Relaxed structures: Co3Ga

Films of Co3Ga with (100) faces were cut to different thicknesses. Each has the bulk's composition, and bare surfaces. The in-plane lattice was held at the bulk's, and all atoms relaxed.

Co3Ga (I4/mmm), spin-polarized, relaxed in r2SCAN:
{"group": "I4/mmm", "cell": {"a": 3.621, "c": 7.056}, "sites": [["Co", "2a", 0, 0, 0], ["Co", "4d", 0, 0.5, 0.25], ["Ga", "2b", 0, 0, 0.5]]}

Co3Ga (I4/mmm), spin-polarized, relaxed in PBEsol:
{"group": "I4/mmm", "cell": {"a": 3.602, "c": 6.772}, "sites": [["Co", "2a", 0, 0, 0], ["Co", "4d", 0, 0.5, 0.25], ["Ga", "2b", 0, 0, 0.5]]}

Co3Ga (I4/mmm), spin-polarized, relaxed in r2SCAN+rVV10:
{"group": "I4/mmm", "cell": {"a": 3.606, "c": 7.034}, "sites": [["Co", "2a", 0, 0, 0], ["Co", "4d", 0, 0.5, 0.25], ["Ga", "2b", 0, 0, 0.5]]}

The (100) surface of Co3Ga (I4/mmm), 3.6 Å film, spin-polarized, relaxed in r2SCAN:
8
Lattice="7.0574 0 0 0 3.6209 0 0 0 14.801" pbc="T T F"
Ga 0 1.81 6.421
Co 3.529 1.81 6.53
Co 1.776 0 6.565
Co 5.282 0 6.565
Co 1.753 1.81 8.236
Co 5.304 1.81 8.236
Co 0 0 8.271
Ga 3.529 0 8.38

The (100) surface of Co3Ga (I4/mmm), 3.6 Å film, spin-polarized, relaxed in PBEsol:
8
Lattice="6.7723 0 0 0 3.6022 0 0 0 14.801" pbc="T T F"
Ga 0 1.801 6.203
Co 1.844 0 6.627
Co 4.928 0 6.627
Co 3.386 1.801 6.775
Co 0 0 8.026
Co 1.542 1.801 8.174
Co 5.23 1.801 8.174
Ga 3.386 0 8.598

The (100) surface of Co3Ga (I4/mmm), 3.6 Å film, spin-polarized, relaxed in r2SCAN+rVV10:
8
Lattice="7.0361 0 0 0 3.6059 0 0 0 14.801" pbc="T T F"
Ga 0 1.803 6.414
Co 3.518 1.803 6.534
Co 1.773 0 6.564
Co 5.263 0 6.564
Co 1.745 1.803 8.237
Co 5.291 1.803 8.237
Co 0 0 8.267
Ga 3.518 0 8.387

The (100) surface of Co3Ga (I4/mmm), 5.4 Å film, spin-polarized, relaxed in r2SCAN:
12
Lattice="7.0574 0 0 0 3.6209 0 0 0 16.602" pbc="T T F"
Ga 0 1.81 6.322
Co 1.735 0 6.55
Co 5.323 0 6.55
Co 3.529 1.81 6.609
Co 0 0 8.301
Ga 3.529 0 8.301
Co 1.667 1.81 8.301
Co 5.391 1.81 8.301
Co 3.529 1.81 9.993
Co 1.735 0 10.052
Co 5.323 0 10.052
Ga 0 1.81 10.28

The (100) surface of Co3Ga (I4/mmm), 5.4 Å film, spin-polarized, relaxed in PBEsol:
12
Lattice="6.7723 0 0 0 3.6022 0 0 0 16.602" pbc="T T F"
Ga 0 1.801 6.393
Co 1.703 0 6.575
Co 5.07 0 6.575
Co 3.386 1.801 6.584
Co 0 0 8.301
Ga 3.386 0 8.301
Co 1.674 1.801 8.301
Co 5.098 1.801 8.301
Co 1.703 0 10.027
Co 5.07 0 10.027
Co 3.386 1.801 10.018
Ga 0 1.801 10.209

The (100) surface of Co3Ga (I4/mmm), 5.4 Å film, spin-polarized, relaxed in r2SCAN+rVV10:
12
Lattice="7.0361 0 0 0 3.6059 0 0 0 16.602" pbc="T T F"
Ga 0 1.803 6.322
Co 1.731 0 6.552
Co 5.305 0 6.552
Co 3.518 1.803 6.61
Co 0 0 8.301
Ga 3.518 0 8.301
Co 1.661 1.803 8.301
Co 5.375 1.803 8.301
Co 3.518 1.803 9.992
Co 1.731 0 10.05
Co 5.305 0 10.05
Ga 0 1.803 10.28

The (100) surface of Co3Ga (I4/mmm), 7.2 Å film, spin-polarized, relaxed in r2SCAN:
16
Lattice="7.0574 0 0 0 3.6209 0 0 0 18.4029" pbc="T T F"
Ga 0 1.81 6.415
Co 1.721 0 6.537
Co 5.337 0 6.537
Co 3.529 1.81 6.559
Ga 3.529 0 8.271
Co 1.738 1.81 8.297
Co 5.319 1.81 8.297
Co 0 0 8.355
Co 3.529 1.81 10.047
Co 1.79 0 10.106
Co 5.267 0 10.106
Ga 0 1.81 10.132
Co 0 0 11.844
Co 1.808 1.81 11.866
Co 5.249 1.81 11.866
Ga 3.529 0 11.988

The (100) surface of Co3Ga (I4/mmm), 7.2 Å film, spin-polarized, relaxed in PBEsol:
16
Lattice="6.7723 0 0 0 3.6022 0 0 0 18.4029" pbc="T T F"
Ga 0 1.801 6.389
Co 1.779 0 6.586
Co 4.993 0 6.586
Co 3.386 1.801 6.585
Co 0 0 8.199
Co 1.709 1.801 8.249
Co 5.063 1.801 8.249
Ga 3.386 0 8.419
Ga 0 1.801 9.984
Co 1.677 0 10.154
Co 5.095 0 10.154
Co 3.386 1.801 10.204
Co 0 0 11.818
Co 1.607 1.801 11.817
Co 5.165 1.801 11.817
Ga 3.386 0 12.014

The (100) surface of Co3Ga (I4/mmm), 7.2 Å film, spin-polarized, relaxed in r2SCAN+rVV10:
16
Lattice="7.0361 0 0 0 3.6059 0 0 0 18.4029" pbc="T T F"
Ga 0 1.803 6.417
Co 1.72 0 6.54
Co 5.316 0 6.54
Co 3.518 1.803 6.561
Ga 3.518 0 8.278
Co 1.735 1.803 8.297
Co 5.301 1.803 8.297
Co 0 0 8.352
Co 1.783 0 10.106
Co 5.253 0 10.106
Ga 0 1.803 10.125
Co 3.518 1.803 10.051
Co 0 0 11.842
Co 1.798 1.803 11.863
Co 5.238 1.803 11.863
Ga 3.518 0 11.986
